Relaxed structures: Mg2STe

Superlattices of Mg2STe and Mg2SSe were built with (0001) interfaces. Each has n planes of Te and then n of Se, and n was varied. Indices refer to the conventional cell of the ordered crystal (R3m). Each stands free: its atoms and lattice relaxed, so the two kinds of layer share one in-plane lattice. The two pure crystals are given unstrained, in the same structure.

Mg4S2TeSe (R3m), 1 + 1 superlattice, relaxed in PBEsol (VASP):
{"group": "R3m", "cell": {"a": 4.173, "c": 41.16}, "sites": [["Mg", "3a", 0, 0, 0.118], ["Mg", "3a", 0, 0, 0.3751], ["Mg", "3a", 0, 0, 0.6247], ["Mg", "3a", 0, 0, 0.8816], ["S", "3a", 0, 0, 0.0586], ["S", "3a", 0, 0, 0.5652], ["Se", "3a", 0, 0, 0.3126], ["Te", "3a", 0, 0, 0.8142]]}

Mg4S2TeSe (R3m), 2 + 2 superlattice, relaxed in PBEsol (VASP):
{"group": "R3m", "cell": {"a": 4.173, "c": 82.321}, "sites": [["Mg", "3a", 0, 0, 0.0608], ["Mg", "3a", 0, 0, 0.1894], ["Mg", "3a", 0, 0, 0.3141], ["Mg", "3a", 0, 0, 0.436], ["Mg", "3a", 0, 0, 0.5608], ["Mg", "3a", 0, 0, 0.6893], ["Mg", "3a", 0, 0, 0.8076], ["Mg", "3a", 0, 0, 0.9426], ["S", "3a", 0, 0, 0.2191], ["S", "3a", 0, 0, 0.4658], ["S", "3a", 0, 0, 0.719], ["S", "3a", 0, 0, 0.9723], ["Se", "3a", 0, 0, 0.0921], ["Se", "3a", 0, 0, 0.3453], ["Te", "3a", 0, 0, 0.5945], ["Te", "3a", 0, 0, 0.8413]]}
